Relaxed structures: TiWMoCo5

In TiWMoCo5, a fraction x of the Mo atoms was replaced by Cr. Every composition used one cell of 16 atoms with 2 of these sites, and the atoms and the lattice relaxed.

TiWCrCo5 (Amm2), spin-polarized, relaxed in PBEsol:
{"group": "Amm2", "cell": {"a": 4.098, "b": 5.063, "c": 8.754}, "sites": [["Co", "2b", 0.5, 0, 0.1609], ["Co", "4d", 0, 0.2399, 0.0854], ["Co", "4e", 0.5, 0.2417, 0.9167], ["Cr", "2a", 0, 0, 0.8449], ["Ti", "2b", 0.5, 0, 0.6554], ["W", "2a", 0, 0, 0.3346]]}
